Relaxed structures from a DFT study of Si (Fd-3m) with Ga on 0.463% of the Si sites (2.3×10²⁰ cm⁻³); periodic array of neutral dopants, at the undoped r2SCAN lattice

They can include metastable forms, forms that only their symmetry keeps from distorting, and reference structures, such as a clean host or a free molecule. Many lattices were held, and may come from another functional.

A doped cell (1 Ga and 215 Si atoms), relaxed in r2SCAN on the undoped crystal's lattice:
216
Lattice="16.333 0 0 0 16.333 0 0 0 16.333" pbc="T T T"
Si 0.676 0.695 0.685
Si 6.129 0.666 0.685
Si 11.569 0.681 0.68
Si 3.388 3.407 0.685
Si 8.844 3.4 0.678
Si 14.292 3.403 0.681
Si 0.68 6.125 0.681
Si 6.122 6.122 0.678
Si 11.569 6.125 0.68
Si 3.403 8.847 0.68
Si 8.847 8.847 0.68
Si 14.291 8.848 0.68
Si 0.683 11.572 0.678
Si 6.126 11.57 0.681
Si 11.57 11.569 0.68
Si 3.417 14.287 0.685
Si 8.847 14.291 0.681
Si 14.294 14.294 0.678
Si 4.762 2.04 2.034
Si 10.208 2.041 2.041
Si 15.645 2.039 2.049
Si 2.045 4.771 2.049
Si 7.485 4.763 2.041
Si 12.929 4.764 2.042
Si 4.763 7.485 2.041
Si 10.208 7.486 2.041
Si 15.652 7.487 2.042
Si 2.042 10.209 2.041
Si 7.486 10.207 2.042
Si 12.931 10.209 2.041
Si 4.761 12.923 2.049
Si 10.209 12.93 2.042
Si 15.653 12.931 2.041
Si 2.043 15.654 2.034
Si 7.494 15.655 2.049
Si 12.931 15.653 2.041
Si 3.403 0.681 3.4
Si 8.852 0.68 3.408
Si 14.286 0.681 3.408
Si 0.68 3.403 3.402
Si 6.122 3.4 3.4
Si 11.569 3.402 3.403
Si 3.402 6.13 3.408
Si 8.847 6.125 3.403
Si 14.291 6.125 3.403
Si 0.681 8.848 3.403
Si 6.125 8.847 3.403
Si 11.569 8.847 3.402
Si 3.404 11.564 3.408
Si 8.847 11.569 3.403
Si 14.292 11.569 3.403
Si 0.683 14.294 3.4
Si 6.126 14.291 3.402
Si 11.57 14.292 3.403
Si 2.042 2.042 4.763
Si 7.486 2.041 4.763
Si 12.928 2.042 4.766
Si 4.763 4.763 4.763
Si 10.208 4.764 4.763
Si 15.652 4.764 4.765
Si 2.042 7.488 4.766
Si 7.486 7.486 4.763
Si 12.93 7.486 4.764
Si 4.764 10.206 4.766
Si 10.208 10.208 4.764
Si 15.653 10.209 4.763
Si 2.042 12.931 4.763
Si 7.486 12.93 4.765
Si 12.931 12.931 4.763
Si 4.764 15.653 4.763
Si 10.211 15.652 4.766
Si 15.653 15.653 4.763
Si 0.681 0.681 6.125
Si 6.125 0.681 6.125
Si 11.569 0.681 6.125
Si 3.403 3.402 6.125
Si 8.847 3.402 6.124
Si 14.291 3.402 6.125
Si 0.681 6.125 6.125
Si 6.125 6.125 6.124
Si 11.569 6.124 6.125
Si 3.403 8.847 6.125
Si 8.847 8.847 6.125
Si 14.292 8.847 6.125
Si 0.681 11.569 6.124
Si 6.125 11.569 6.125
Si 11.569 11.57 6.125
Si 3.403 14.292 6.125
Si 8.847 14.292 6.125
Si 14.291 14.292 6.124
Si 4.764 2.042 7.487
Si 10.211 2.042 7.484
Si 15.653 2.041 7.487
Si 2.042 4.763 7.487
Si 7.486 4.764 7.485
Si 12.931 4.764 7.486
Si 4.764 7.488 7.484
Si 10.208 7.486 7.486
Si 15.653 7.486 7.486
Si 2.042 10.206 7.484
Si 7.486 10.209 7.486
Si 12.93 10.208 7.486
Si 4.763 12.931 7.487
Si 10.208 12.931 7.486
Si 15.652 12.93 7.485
Si 2.042 15.653 7.487
Si 7.486 15.653 7.487
Si 12.928 15.652 7.484
Si 3.403 0.681 8.85
Si 8.852 0.681 8.842
Si 14.286 0.68 8.842
Si 0.683 3.4 8.85
Si 6.126 3.403 8.847
Si 11.57 3.402 8.847
Si 3.404 6.13 8.842
Si 8.847 6.125 8.847
Si 14.292 6.125 8.847
Si 0.681 8.847 8.847
Si 6.125 8.848 8.847
Si 11.569 8.847 8.848
Si 3.402 11.564 8.842
Si 8.847 11.569 8.847
Si 14.291 11.569 8.847
Si 0.68 14.291 8.847
Si 6.122 14.294 8.85
Si 11.569 14.292 8.847
Si 2.043 2.04 10.216
Si 7.494 2.039 10.201
Si 12.931 2.041 10.208
Si 4.761 4.771 10.201
Si 10.209 4.764 10.208
Si 15.653 4.763 10.209
Si 2.042 7.485 10.208
Si 7.486 7.487 10.208
Si 12.931 7.486 10.208
Si 4.763 10.209 10.208
Si 10.208 10.209 10.208
Si 15.652 10.207 10.208
Si 2.045 12.923 10.201
Si 7.485 12.931 10.209
Si 12.929 12.93 10.208
Si 4.762 15.654 10.216
Si 10.208 15.653 10.208
Si 15.645 15.655 10.201
Si 0.676 0.666 11.565
Si 6.129 0.695 11.565
Si 11.569 0.681 11.57
Si 3.417 3.407 11.565
Si 8.847 3.403 11.568
Si 14.294 3.4 11.572
Si 0.683 6.122 11.572
Si 6.126 6.125 11.568
Si 11.57 6.125 11.569
Si 3.403 8.847 11.57
Si 8.847 8.848 11.569
Si 14.291 8.847 11.569
Si 0.68 11.57 11.568
Si 6.122 11.572 11.572
Si 11.569 11.569 11.569
Si 3.388 14.287 11.565
Si 8.844 14.294 11.572
Si 14.292 14.291 11.568
Si 10.207 2.042 12.93
Si 15.66 2.04 12.932
Si 4.778 2.056 12.916
Si 2.043 4.756 12.932
Si 7.494 4.771 12.933
Si 12.931 4.763 12.931
Si 4.764 7.485 12.93
Si 10.211 7.488 12.93
Si 15.653 7.485 12.931
Si 2.042 10.209 12.93
Si 7.486 10.209 12.931
Si 12.928 10.206 12.93
Si 4.762 12.938 12.932
Si 10.208 12.931 12.931
Si 15.645 12.923 12.933
Si 2.027 15.638 12.916
Si 7.478 15.654 12.932
Si 12.931 15.653 12.93
Ga 3.403 0.681 14.291
Si 8.844 0.681 14.291
Si 14.294 0.681 14.291
Si 0.676 3.407 14.306
Si 6.129 3.407 14.277
Si 11.569 3.402 14.291
Si 3.403 6.122 14.291
Si 8.852 6.13 14.291
Si 14.286 6.13 14.292
Si 0.681 8.847 14.291
Si 6.125 8.847 14.291
Si 11.569 8.847 14.291
Si 3.403 11.572 14.291
Si 8.852 11.564 14.292
Si 14.286 11.564 14.291
Si 0.676 14.287 14.277
Si 6.129 14.287 14.306
Si 11.569 14.292 14.291
Si 15.645 4.771 15.65
Si 7.494 12.923 15.65
Si 7.478 2.04 15.651
Si 12.931 2.042 15.652
Si 2.027 2.056 15.667
Si 4.762 4.756 15.651
Si 10.208 4.763 15.652
Si 2.042 7.485 15.652
Si 7.486 7.485 15.652
Si 12.928 7.488 15.653
Si 4.764 10.209 15.652
Si 10.211 10.206 15.653
Si 15.653 10.209 15.652
Si 2.043 12.938 15.651
Si 12.931 12.931 15.652
Si 4.778 15.638 15.667
Si 10.207 15.653 15.652
Si 15.66 15.654 15.651
